Crystal record: Ta2HfMoSe8 (P3m1)

Ta2HfMoSe8 was derived from Ta2WMoSe8 (P3m1; itself made from WSe2 by substitution) by replacing W by Hf.

Method
PBE+D3(BJ): plane-wave DFT (GPAW), gave the structure

Computing times, on virtual CPUs of a shared server
Method | k-points | One run
PBE+D3(BJ) (GPAW) | 12×12×2 | 2.2 min on 8 CPUs
r2SCAN (VASP) | 12×12×2 | not given
One run is the wall time to compute the 12-atom cell from scratch, at fixed geometry with those k-points, plus any analysis of its bands, orbitals and charges, which differs between methods.

The density of states is a broadened average over interpolated bands, and can be 20% or more from the value at the Fermi level itself.

Structure
The crystal is trigonal (P3m1). Its primitive cell in extended XYZ format, in Å:
12
Lattice="-1.7196 2.9784 0 -1.7196 -2.9784 0 0 0 25.3194" pbc="T T T"
Se -1.72 -0.993 11.14
Se -1.72 0.993 4.813
Se -1.72 -0.993 7.786
Se -1.72 0.993 1.578
Se -1.72 -0.993 23.923
Se -1.72 0.993 17.472
Se -1.72 -0.993 20.449
Se -1.72 0.993 14.117
Mo -1.72 -0.993 3.196
Ta -1.72 0.993 9.465
Ta -1.72 -0.993 15.796
Hf -1.72 0.993 22.182

Properties
Formation energy (eV/atom): PBE+D3(BJ) gives −0.832
Volume per atom (Å³): PBE+D3(BJ) gives 21.61
Density of states within 0.4 eV of E_F (states/eV per atom): PBE+D3(BJ) gives 0.43

It has no band gap in PBE+D3(BJ), and the states at the Fermi level are mainly Ta d and Se p.